Relaxed structures: Pb6SnSSe6

One point defect at a time was put into Pb6SnSSe6: Se vacancy (site 2 of 6); Pb vacancy (site 3 of 6); Pb vacancy (site 4 of 6). The perfect cell has 42 atoms. Its lattice was held, and the atoms relaxed.

Pb6SnSSe6 (Cm), relaxed in r2SCAN:
{"group": "Cm", "cell": {"a": 7.502, "b": 4.332, "c": 24.892, "beta": 95.77}, "sites": [["Pb", "2a", 0.0719, 0.5, 0.7147], ["Pb", "2a", 0.1442, 0, 0.4312], ["Pb", "2a", 0.2137, 0.5, 0.1406], ["Pb", "2a", 0.2869, 0, 0.8602], ["Pb", "2a", 0.4289, 0, 0.2859], ["Pb", "2a", 0.4986, 0.5, 0.9951], ["S", "2a", 0.1421, 0.5, 0.9274], ["Se", "2a", 0.0011, 0.5, 0.5042], ["Se", "2a", 0.0707, 0, 0.2131], ["Se", "2a", 0.2135, 0, 0.6413], ["Se", "2a", 0.2858, 0.5, 0.3585], ["Se", "2a", 0.3556, 0, 0.0677], ["Se", "2a", 0.4287, 0.5, 0.7871], ["Sn", "2a", 0.3584, 0.5, 0.573]]}

Pb6SnSSe6 (Cm), relaxed in PBEsol:
{"group": "Cm", "cell": {"a": 7.41, "b": 4.278, "c": 24.586, "beta": 95.77}, "sites": [["Pb", "2a", 0.0014, 0, 0.0051], ["Pb", "2a", 0.071, 0.5, 0.7141], ["Pb", "2a", 0.2131, 0.5, 0.1396], ["Pb", "2a", 0.2862, 0, 0.8596], ["Pb", "2a", 0.3558, 0.5, 0.5687], ["Pb", "2a", 0.4282, 0, 0.2852], ["S", "2a", 0.3579, 0, 0.0726], ["Se", "2a", 0.0712, 0, 0.2128], ["Se", "2a", 0.1444, 0.5, 0.9324], ["Se", "2a", 0.2142, 0, 0.6415], ["Se", "2a", 0.2865, 0.5, 0.3587], ["Se", "2a", 0.4293, 0.5, 0.7869], ["Se", "2a", 0.4989, 0, 0.4956], ["Sn", "2a", 0.1419, 0, 0.427]]}

A neutral Se vacancy (site 2 of 6) in Pb6SnSSe6 (Cm), 42-atom cell, relaxed in r2SCAN:
41
Lattice="-6.4973 -3.7512 0 6.4973 -3.7512 0 2.1658 1.2504 24.7663" pbc="T T T"
Pb -6.495 -3.75 0.001
Pb -2.164 -3.751 0.059
Pb 2.167 -3.75 0.059
S 0.006 -4.963 1.781
S -2.195 -1.268 1.78
S 2.202 -1.264 1.781
Pb -4.332 -2.501 3.404
Pb -0.005 -2.506 3.406
Pb 4.325 -2.503 3.406
Se -2.16 -3.75 5.273
Se 2.17 -3.746 5.273
Se 0.002 0.001 5.298
Pb -0.01 -5.013 7.036
Pb -2.172 -1.254 7.032
Pb 2.152 -1.253 7.036
Se -4.325 -2.497 8.924
Se 0.004 -2.501 8.922
Se 4.334 -2.497 8.922
Sn -2.185 -3.763 10.574
Sn 2.146 -3.762 10.574
Sn -0.022 -0.013 10.583
Se 0.016 -5.006 12.35
Se 2.17 -1.235 12.35
Se -2.166 -1.251 12.351
Pb -4.341 -2.506 14.12
Pb -0.006 -2.503 14.106
Pb 4.327 -2.505 14.106
Se -2.12 -3.77 15.994
Se 2.172 -3.702 15.994
Se -0.031 -0.018 15.997
Pb -0.001 -4.998 17.746
Pb 2.169 -1.253 17.746
Pb -2.165 -1.25 17.756
Se 0.003 -2.494 19.526
Se 4.339 -2.502 19.526
Pb 2.171 -3.917 21.187
Pb -2.307 -3.664 21.187
Pb 0.148 0.085 21.189
Se 0.003 -4.999 23.037
Se -2.159 -1.247 23.029
Se 2.17 -1.249 23.037

A neutral Se vacancy (site 2 of 6) in Pb6SnSSe6 (Cm), 42-atom cell, relaxed in PBEsol:
41
Lattice="-6.4169 -3.7048 0 6.4169 -3.7048 0 2.139 1.2349 24.4615" pbc="T T T"
Pb 0.003 0.002 0.036
Pb -2.139 -3.703 0.084
Pb 2.14 -3.705 0.084
S 0.001 -4.94 1.733
S -2.144 -1.238 1.73
S 2.139 -1.234 1.733
Pb -4.277 -2.469 3.386
Pb 0 -2.469 3.386
Pb 4.279 -2.471 3.386
Se -2.135 -3.707 5.194
Se 2.139 -3.7 5.194
Se -0.003 -0.002 5.197
Pb 0.002 -4.943 6.974
Pb -2.143 -1.237 6.972
Pb 2.137 -1.231 6.974
Se -4.272 -2.467 8.797
Se 0 -2.474 8.795
Se 4.275 -2.468 8.795
Sn -2.137 -3.708 10.467
Sn 2.137 -3.702 10.467
Sn -0.008 -0.004 10.47
Se 0.003 -4.941 12.175
Se -2.136 -1.233 12.178
Se 2.139 -1.231 12.175
Pb -0.001 -2.469 13.944
Pb 4.278 -2.472 13.944
Pb -4.282 -2.472 13.995
Se -2.101 -3.723 15.779
Se 2.142 -3.663 15.779
Se -0.034 -0.02 15.788
Pb 0.069 -4.976 17.546
Pb 2.142 -1.157 17.546
Pb -2.214 -1.278 17.552
Se -0.003 -2.464 19.253
Se 4.281 -2.475 19.253
Pb 2.138 -3.786 20.941
Pb -2.21 -3.665 20.941
Pb 0.076 0.044 20.94
Se -0.036 -4.922 22.726
Se 2.137 -1.275 22.726
Se -2.104 -1.215 22.717

A neutral Pb vacancy (site 3 of 6) in Pb6SnSSe6 (Cm), 42-atom cell, relaxed in r2SCAN:
41
Lattice="-6.4973 -3.7512 0 6.4973 -3.7512 0 2.1658 1.2504 24.7663" pbc="T T T"
Pb -2.159 -3.747 0.026
Pb 2.157 -3.74 0.026
Pb 0.005 -0.013 0.026
S -0.001 -4.99 1.89
S -2.157 -1.257 1.89
S 2.156 -1.256 1.88
Pb 2.17 -6.246 3.423
Pb 0.003 -2.499 3.423
Pb 4.339 -2.5 3.423
Se -2.164 -3.75 5.371
Se 2.169 -3.768 5.372
Se 6.484 -3.74 5.372
Pb 0.004 -4.998 7.077
Pb -2.16 -1.249 7.077
Pb 2.169 -1.249 7.083
Se -4.343 -2.522 8.943
Se 0.023 -2.487 8.944
Se 4.307 -2.5 8.943
Sn -2.179 -3.759 10.622
Sn 2.166 -3.734 10.623
Sn 0.015 -0.009 10.623
Se 2.153 -1.258 12.145
Se 0.017 -5.008 12.23
Se 4.334 -4.984 12.23
Pb 2.164 -6.239 14.196
Pb -0.02 -2.512 14.205
Pb 4.342 -2.509 14.196
Se 2.169 -3.812 15.807
Se -2.116 -3.723 15.818
Se 6.446 -3.718 15.807
Pb -0.003 -5.003 17.689
Pb -2.168 -1.253 17.689
Se 2.164 -6.171 19.476
Se -0.066 -2.539 19.474
Se 4.401 -2.542 19.476
Pb 2.164 -3.753 21.132
Pb 6.495 -3.752 21.132
Pb -2.162 -3.749 21.129
Se 0 -5.001 23.09
Se -2.166 -1.251 23.09
Se 2.166 -1.25 23.19

A neutral Pb vacancy (site 3 of 6) in Pb6SnSSe6 (Cm), 42-atom cell, relaxed in PBEsol:
41
Lattice="-6.4169 -3.7048 0 6.4169 -3.7048 0 2.139 1.2349 24.4615" pbc="T T T"
Pb -2.133 -3.701 0.045
Pb 2.128 -3.7 0.046
Pb -0.001 -0.012 0.046
S -0.005 -4.934 1.819
S -2.137 -1.242 1.819
S 2.134 -1.238 1.818
Pb 2.139 -6.173 3.386
Pb 0.005 -2.467 3.387
Pb 4.279 -2.471 3.386
Se -2.146 -3.709 5.258
Se 2.137 -3.705 5.257
Se -0.001 -0.001 5.257
Pb 0.006 -4.936 6.994
Pb -2.133 -1.232 6.994
Pb 2.14 -1.234 7.003
Se -4.278 -2.476 8.811
Se -0.003 -2.471 8.808
Se 4.273 -2.467 8.811
Sn -2.147 -3.71 10.502
Sn 2.142 -3.688 10.503
Sn 0.016 -0.006 10.503
Se 0.004 -4.938 12.101
Se -2.136 -1.232 12.101
Se 2.147 -1.23 12.058
Pb 2.139 -6.165 14.026
Pb -0.009 -2.475 14.033
Pb 4.286 -2.475 14.026
Se 2.144 -3.75 15.649
Se -2.098 -3.681 15.647
Se 6.38 -3.678 15.649
Pb 0.001 -4.942 17.483
Pb 4.276 -4.938 17.483
Se 2.135 -6.115 19.229
Se -0.051 -2.499 19.229
Se 4.328 -2.504 19.229
Pb -2.138 -3.704 20.892
Pb 2.136 -3.706 20.898
Pb -0.002 -0.002 20.898
Se -0.004 -4.942 22.79
Se -2.143 -1.237 22.79
Se 2.138 -1.235 22.862

A neutral Pb vacancy (site 4 of 6) in Pb6SnSSe6 (Cm), 42-atom cell, relaxed in r2SCAN:
41
Lattice="-6.4973 -3.7512 0 6.4973 -3.7512 0 2.1658 1.2504 24.7663" pbc="T T T"
Pb -2.156 -3.752 0.054
Pb -6.488 -3.746 0.054
Pb 2.17 -3.743 0.054
S -0.021 -4.996 1.872
S 2.16 -1.271 1.872
S -2.155 -1.244 1.881
Pb 0.002 -2.487 3.42
Pb 4.344 -2.505 3.42
Pb -4.335 -2.503 3.453
Se 0.003 0.002 5.332
Se 2.163 -3.79 5.366
Se -2.201 -3.734 5.366
Pb 0.022 -5.019 7.074
Pb -2.188 -1.263 7.07
Pb 2.162 -1.223 7.074
Se -4.327 -2.498 8.832
Se 0.002 -2.577 9.047
Se 4.267 -2.462 9.047
Sn 2.189 -3.757 10.659
Sn -2.159 -3.728 10.659
Sn -0.045 -0.026 10.668
Se -0.143 -4.872 12.18
Se 2.207 -1.439 12.18
Se -2.118 -1.223 12.227
Pb 0.013 -2.497 14.119
Pb 4.341 -2.492 14.119
Se -2.094 -3.783 15.874
Se 2.174 -3.673 15.874
Se -0.046 -0.027 15.902
Pb 0.013 -5 17.544
Pb -2.152 -1.242 17.548
Pb 2.173 -1.24 17.544
Se 0.006 -2.493 19.476
Se 4.341 -2.499 19.476
Se -4.326 -2.497 19.568
Pb 2.177 -3.756 21.185
Pb -2.164 -3.739 21.185
Pb 0.013 0.008 21.183
Se 0.006 -5.002 23.136
Se -2.167 -1.251 23.128
Se 2.169 -1.245 23.136

A neutral Pb vacancy (site 4 of 6) in Pb6SnSSe6 (Cm), 42-atom cell, relaxed in PBEsol:
41
Lattice="-6.4169 -3.7048 0 6.4169 -3.7048 0 2.139 1.2349 24.4615" pbc="T T T"
Pb -2.142 -3.71 0.093
Pb 2.133 -3.704 0.093
Pb 0 0 0.087
S -0.01 -4.943 1.807
S -2.15 -1.241 1.813
S 2.131 -1.242 1.807
Pb -4.281 -2.471 3.429
Pb 0.001 -2.471 3.411
Pb 4.278 -2.469 3.411
Se -2.155 -3.699 5.241
Se 2.136 -3.722 5.241
Se -0.012 -0.007 5.249
Pb 0.012 -4.941 7.009
Pb -2.146 -1.239 7.027
Pb 2.144 -1.223 7.009
Se -4.3 -2.482 8.719
Se 0.002 -2.471 8.856
Se 4.278 -2.468 8.856
Sn -2.126 -3.697 10.539
Sn 2.153 -3.697 10.539
Sn 0.013 0.007 10.539
Se -0.075 -4.88 12.072
Se 2.153 -1.33 12.072
Se -2.044 -1.18 12.072
Pb 0.01 -2.467 13.955
Pb 4.285 -2.463 13.955
Se -2.079 -3.74 15.675
Se 2.138 -3.635 15.675
Se -0.05 -0.029 15.684
Pb 0.007 -4.941 17.362
Pb -2.141 -1.236 17.358
Pb 2.141 -1.228 17.362
Se -0.005 -2.468 19.218
Se 4.277 -2.475 19.218
Se -4.278 -2.47 19.297
Pb -2.149 -3.701 20.957
Pb 2.137 -3.715 20.957
Pb 0.006 0.003 20.958
Se -0.005 -4.945 22.821
Se -2.143 -1.237 22.82
Se 2.132 -1.237 22.821
